Relaxed structures: W2Mo2NbCrC6

Biaxial strain was applied to W2Mo2NbCrC6 in the (001) plane. Positive strain is tensile. Indices refer to the conventional cell of the ordered crystal (Cm). The atoms and the rest of the lattice relaxed, so that the only stress is the imposed one.

W2Mo2NbCrC6 (Cm), relaxed in PBEsol:
{"group": "Cm", "cell": {"a": 5.78, "b": 5.597, "c": 7.625, "beta": 100.93}, "sites": [["C", "4b", 0.1114, 0.2624, 0.4459], ["C", "4b", 0.2776, 0.2489, 0.1108], ["C", "4b", 0.4446, 0.2499, 0.7779], ["Cr", "2a", 0.1665, 0.5, 0.6651], ["Mo", "2a", 0.3321, 0.5, 0.3348], ["Mo", "2a", 0.3353, 0, 0.3351], ["Nb", "2a", 0.1668, 0, 0.6666], ["W", "2a", 0.4991, 0, 0.9981], ["W", "2a", 0.4997, 0.5, 0.9978]]}

W2Mo2NbCrC6 (Cm), relaxed in HISS:
{"group": "Cm", "cell": {"a": 5.749, "b": 5.566, "c": 7.609, "beta": 100.95}, "sites": [["C", "4b", 0.1113, 0.267, 0.445], ["C", "4b", 0.2777, 0.2481, 0.1109], ["C", "4b", 0.445, 0.2496, 0.7796], ["Cr", "2a", 0.1662, 0.5, 0.6645], ["Mo", "2a", 0.3317, 0.5, 0.3348], ["Mo", "2a", 0.3354, 0, 0.3349], ["Nb", "2a", 0.1668, 0, 0.6669], ["W", "2a", 0.4993, 0, 0.9976], ["W", "2a", 0.4994, 0.5, 0.9971]]}

W2Mo2NbCrC6 (Cm), -1.2% biaxial strain in the (001) plane, relaxed in r2SCAN:
{"group": "Cm", "cell": {"a": 5.75, "b": 5.549, "c": 7.732, "beta": 100.67}, "sites": [["C", "4b", 0.1115, 0.262, 0.4463], ["C", "4b", 0.2775, 0.2492, 0.1106], ["C", "4b", 0.4449, 0.2496, 0.7792], ["Cr", "2a", 0.1662, 0.5, 0.6647], ["Mo", "2a", 0.3322, 0.5, 0.334], ["Mo", "2a", 0.3347, 0, 0.3342], ["Nb", "2a", 0.1669, 0, 0.6667], ["W", "2a", 0.4987, 0, 0.9975], ["W", "2a", 0.5, 0.5, 0.9973]]}

W2Mo2NbCrC6 (Cm), -1.2% biaxial strain in the (001) plane, relaxed in PBEsol:
{"group": "Cm", "cell": {"a": 5.71, "b": 5.53, "c": 7.683, "beta": 100.68}, "sites": [["C", "4b", 0.1116, 0.2616, 0.4467], ["C", "4b", 0.2777, 0.2491, 0.1113], ["C", "4b", 0.4447, 0.2497, 0.7783], ["Cr", "2a", 0.1662, 0.5, 0.6646], ["Mo", "2a", 0.3326, 0.5, 0.3342], ["Mo", "2a", 0.3344, 0, 0.3344], ["Nb", "2a", 0.1667, 0, 0.6662], ["W", "2a", 0.4988, 0, 0.9975], ["W", "2a", 0.4998, 0.5, 0.9972]]}

W2Mo2NbCrC6 (Cm), -1.2% biaxial strain in the (001) plane, relaxed in HSE06:
{"group": "Cm", "cell": {"a": 5.711, "b": 5.522, "c": 7.68, "beta": 100.73}, "sites": [["C", "4b", 0.1115, 0.2643, 0.4461], ["C", "4b", 0.2778, 0.2487, 0.1114], ["C", "4b", 0.4448, 0.2496, 0.7788], ["Cr", "2a", 0.1661, 0.5, 0.6641], ["Mo", "2a", 0.3324, 0.5, 0.3344], ["Mo", "2a", 0.3346, 0, 0.3345], ["Nb", "2a", 0.1668, 0, 0.6664], ["W", "2a", 0.4989, 0, 0.9974], ["W", "2a", 0.4996, 0.5, 0.9971]]}

W2Mo2NbCrC6 (Cm), -1.2% biaxial strain in the (001) plane, relaxed in HISS:
{"group": "Cm", "cell": {"a": 5.68, "b": 5.5, "c": 7.662, "beta": 100.7}, "sites": [["C", "4b", 0.1114, 0.2658, 0.4457], ["C", "4b", 0.2777, 0.2487, 0.1113], ["C", "4b", 0.4451, 0.2494, 0.7798], ["Cr", "2a", 0.1661, 0.5, 0.6642], ["Mo", "2a", 0.3324, 0.5, 0.334], ["Mo", "2a", 0.3345, 0, 0.3342], ["Nb", "2a", 0.1668, 0, 0.6666], ["W", "2a", 0.4988, 0, 0.9973], ["W", "2a", 0.4996, 0.5, 0.9968]]}

W2Mo2NbCrC6 (Cm), -2.4% biaxial strain in the (001) plane, relaxed in r2SCAN:
{"group": "Cm", "cell": {"a": 5.68, "b": 5.482, "c": 7.792, "beta": 100.45}, "sites": [["C", "4b", 0.1118, 0.2611, 0.4472], ["C", "4b", 0.2777, 0.2493, 0.1111], ["C", "4b", 0.4449, 0.2496, 0.7795], ["Cr", "2a", 0.1661, 0.5, 0.6644], ["Mo", "2a", 0.3327, 0.5, 0.3334], ["Mo", "2a", 0.334, 0, 0.3335], ["Nb", "2a", 0.1667, 0, 0.6663], ["W", "2a", 0.4985, 0, 0.9969], ["W", "2a", 0.5, 0.5, 0.9967]]}

W2Mo2NbCrC6 (Cm), -2.4% biaxial strain in the (001) plane, relaxed in PBEsol:
{"group": "Cm", "cell": {"a": 5.641, "b": 5.462, "c": 7.743, "beta": 100.46}, "sites": [["C", "4b", 0.1119, 0.261, 0.4476], ["C", "4b", 0.2779, 0.2493, 0.1119], ["C", "4b", 0.4447, 0.2496, 0.7786], ["Cr", "2a", 0.166, 0.5, 0.6642], ["Mo", "2a", 0.333, 0.5, 0.3335], ["Mo", "2a", 0.3337, 0, 0.3337], ["Nb", "2a", 0.1665, 0, 0.6657], ["W", "2a", 0.4986, 0, 0.9969], ["W", "2a", 0.4997, 0.5, 0.9965]]}

W2Mo2NbCrC6 (Cm), -2.4% biaxial strain in the (001) plane, relaxed in HSE06:
{"group": "Cm", "cell": {"a": 5.641, "b": 5.455, "c": 7.743, "beta": 100.46}, "sites": [["C", "4b", 0.1118, 0.2631, 0.4471], ["C", "4b", 0.2779, 0.249, 0.1119], ["C", "4b", 0.4449, 0.2495, 0.7792], ["Cr", "2a", 0.166, 0.5, 0.6638], ["Mo", "2a", 0.3329, 0.5, 0.3335], ["Mo", "2a", 0.3338, 0, 0.3336], ["Nb", "2a", 0.1667, 0, 0.666], ["W", "2a", 0.4986, 0, 0.9968], ["W", "2a", 0.4997, 0.5, 0.9964]]}

W2Mo2NbCrC6 (Cm), -2.4% biaxial strain in the (001) plane, relaxed in HISS:
{"group": "Cm", "cell": {"a": 5.611, "b": 5.433, "c": 7.722, "beta": 100.44}, "sites": [["C", "4b", 0.1117, 0.264, 0.4467], ["C", "4b", 0.2778, 0.249, 0.1117], ["C", "4b", 0.4451, 0.2494, 0.7801], ["Cr", "2a", 0.1661, 0.5, 0.6642], ["Mo", "2a", 0.3328, 0.5, 0.3329], ["Mo", "2a", 0.3337, 0, 0.3332], ["Nb", "2a", 0.1667, 0, 0.6665], ["W", "2a", 0.4984, 0, 0.9966], ["W", "2a", 0.4998, 0.5, 0.9962]]}

W2Mo2NbCrC6 (Cm), -3.6% biaxial strain in the (001) plane, relaxed in r2SCAN:
{"group": "Cm", "cell": {"a": 5.61, "b": 5.414, "c": 7.854, "beta": 100.26}, "sites": [["C", "4b", 0.112, 0.2605, 0.4482], ["C", "4b", 0.2779, 0.2494, 0.1116], ["C", "4b", 0.445, 0.2496, 0.7798], ["Cr", "2a", 0.1659, 0.5, 0.6642], ["Mo", "2a", 0.333, 0.5, 0.3327], ["Mo", "2a", 0.3333, 0, 0.3327], ["Nb", "2a", 0.1664, 0, 0.6657], ["W", "2a", 0.4983, 0, 0.9962], ["W", "2a", 0.4998, 0.5, 0.996]]}

W2Mo2NbCrC6 (Cm), -3.6% biaxial strain in the (001) plane, relaxed in PBEsol:
{"group": "Cm", "cell": {"a": 5.572, "b": 5.395, "c": 7.807, "beta": 100.26}, "sites": [["C", "4b", 0.1121, 0.2605, 0.4486], ["C", "4b", 0.2781, 0.2493, 0.1125], ["C", "4b", 0.4448, 0.2496, 0.779], ["Cr", "2a", 0.1659, 0.5, 0.6639], ["Mo", "2a", 0.333, 0, 0.3329], ["Mo", "2a", 0.3333, 0.5, 0.3329], ["Nb", "2a", 0.1662, 0, 0.6651], ["W", "2a", 0.4984, 0, 0.9962], ["W", "2a", 0.4996, 0.5, 0.9958]]}

W2Mo2NbCrC6 (Cm), -3.6% biaxial strain in the (001) plane, relaxed in HSE06:
{"group": "Cm", "cell": {"a": 5.572, "b": 5.388, "c": 7.801, "beta": 100.23}, "sites": [["C", "4b", 0.112, 0.262, 0.4481], ["C", "4b", 0.2781, 0.2492, 0.1124], ["C", "4b", 0.4449, 0.2495, 0.7795], ["Cr", "2a", 0.1659, 0.5, 0.6637], ["Mo", "2a", 0.3331, 0.5, 0.3327], ["Mo", "2a", 0.3332, 0, 0.3329], ["Nb", "2a", 0.1664, 0, 0.6656], ["W", "2a", 0.4984, 0, 0.996], ["W", "2a", 0.4997, 0.5, 0.9958]]}

W2Mo2NbCrC6 (Cm), -3.6% biaxial strain in the (001) plane, relaxed in HISS:
{"group": "Cm", "cell": {"a": 5.542, "b": 5.366, "c": 7.779, "beta": 100.19}, "sites": [["C", "4b", 0.1119, 0.2627, 0.4478], ["C", "4b", 0.2779, 0.2492, 0.1122], ["C", "4b", 0.4451, 0.2494, 0.7803], ["Cr", "2a", 0.1661, 0.5, 0.6642], ["Mo", "2a", 0.3331, 0, 0.3325], ["Mo", "2a", 0.3331, 0.5, 0.3321], ["Nb", "2a", 0.1665, 0, 0.6661], ["W", "2a", 0.4981, 0, 0.9958], ["W", "2a", 0.4998, 0.5, 0.9956]]}

W2Mo2NbCrC6 (Cm), -3.6% biaxial strain in the (001) plane, other dimensions held, relaxed in r2SCAN:
{"group": "Cm", "cell": {"a": 5.61, "b": 5.414, "c": 7.665, "beta": 100.54}, "sites": [["C", "4b", 0.112, 0.2616, 0.4478], ["C", "4b", 0.2779, 0.2493, 0.1116], ["C", "4b", 0.4447, 0.2496, 0.7784], ["Cr", "2a", 0.166, 0.5, 0.6644], ["Mo", "2a", 0.3331, 0.5, 0.3337], ["Mo", "2a", 0.3337, 0, 0.3339], ["Nb", "2a", 0.1665, 0, 0.6658], ["W", "2a", 0.4987, 0, 0.9968], ["W", "2a", 0.4996, 0.5, 0.9965]]}

W2Mo2NbCrC6 (Cm), -3.6% biaxial strain in the (001) plane, other dimensions held, relaxed in PBEsol:
{"group": "Cm", "cell": {"a": 5.572, "b": 5.395, "c": 7.615, "beta": 100.55}, "sites": [["C", "4b", 0.1121, 0.2614, 0.4482], ["C", "4b", 0.278, 0.2492, 0.1123], ["C", "4b", 0.4445, 0.2496, 0.7775], ["Cr", "2a", 0.166, 0.5, 0.6643], ["Mo", "2a", 0.3335, 0.5, 0.3339], ["Mo", "2a", 0.3335, 0, 0.3341], ["Nb", "2a", 0.1663, 0, 0.6652], ["W", "2a", 0.4988, 0, 0.9968], ["W", "2a", 0.4994, 0.5, 0.9963]]}

W2Mo2NbCrC6 (Cm), -3.6% biaxial strain in the (001) plane, other dimensions held, relaxed in HSE06:
{"group": "Cm", "cell": {"a": 5.572, "b": 5.388, "c": 7.612, "beta": 100.59}, "sites": [["C", "4b", 0.112, 0.2634, 0.4477], ["C", "4b", 0.2781, 0.2489, 0.1124], ["C", "4b", 0.4446, 0.2495, 0.778], ["Cr", "2a", 0.1659, 0.5, 0.6639], ["Mo", "2a", 0.3333, 0.5, 0.334], ["Mo", "2a", 0.3336, 0, 0.3342], ["Nb", "2a", 0.1664, 0, 0.6654], ["W", "2a", 0.4988, 0, 0.9967], ["W", "2a", 0.4994, 0.5, 0.9963]]}

W2Mo2NbCrC6 (Cm), -3.6% biaxial strain in the (001) plane, other dimensions held, relaxed in HISS:
{"group": "Cm", "cell": {"a": 5.542, "b": 5.366, "c": 7.6, "beta": 100.57}, "sites": [["C", "4b", 0.112, 0.2644, 0.4475], ["C", "4b", 0.278, 0.2489, 0.1123], ["C", "4b", 0.4448, 0.2494, 0.7788], ["Cr", "2a", 0.166, 0.5, 0.664], ["Mo", "2a", 0.3332, 0.5, 0.3335], ["Mo", "2a", 0.3335, 0, 0.3338], ["Nb", "2a", 0.1664, 0, 0.6656], ["W", "2a", 0.4987, 0, 0.9965], ["W", "2a", 0.4993, 0.5, 0.996]]}
